Computed properties of Sn4PbGeTe6 (C2/m)

This crystal was built from Sn2GeTe3 (P-3m1) by replacing 50% of the Ge by Pb in an ordered pattern.

Method
The geometry is from r2SCAN (VASP, 500 eV cutoff) under symmetry constraints. Single-point runs followed with mBJ (VASP). Values from LDA (VASP) follow a separate relaxation.

Computing times, on virtual CPUs of a shared server
Method | k-points | One run
r2SCAN (VASP) | 5×5×5 | not given
r2SCAN (GPAW) | 5×5×5 | 28 min on 8 CPUs
LDA (VASP) | 5×5×5 | not given
mBJ (VASP) | 5×5×5 | not given
One run is the wall time to compute the 12-atom cell from scratch, at fixed geometry with those k-points, plus any analysis of its bands, orbitals and charges, which differs between methods.

Spin-orbit coupling is left out of the properties listed below, though the crystal holds Pb and Te.

Properties
Property | r2SCAN | mBJ | LDA
Band gap (eV) | 0.35 | 0.47 | 0.00
Formation energy (eV/atom) | −0.249 | n/a | −0.250
Volume per atom (Å³) | 31.82 | n/a | 29.88

In r2SCAN the gap is direct in this ordered cell; the valence edge is mainly Te p and Sn s; the conduction edge is mainly Sn p and Te s.

Stability
At 0 K, the machine-learned potential PET-OMat-S finds it unstable, with imaginary vibration at the zone centre (down to 54i cm⁻¹). Its r2SCAN energy of mixing from Sn2GeTe3 and Sn2PbTe3 in the P-3m1 structure is +7 meV/atom.

Structure
The crystal is monoclinic (C2/m). Its primitive cell in fractional coordinates:
a, b, c = 4.477, 7.796, 11.841 Å; α, β, γ = 109.43°, 100.9°, 90°
Pb 0.75 0.75 0.5
Ge 0.25 0.25 0.5
Sn 0.5836 0.9206 0.1671
Sn 0.0852 0.4147 0.1703
Sn 0.4148 0.0853 0.8297
Sn 0.9164 0.5794 0.8329
Te 0.8287 0.1771 0.6575
Te 0.3335 0.651 0.6671
Te 0.1665 0.849 0.3329
Te 0.6713 0.3229 0.3425
Te 0.998 0.0059 0.9959
Te 0.502 0.4941 0.0041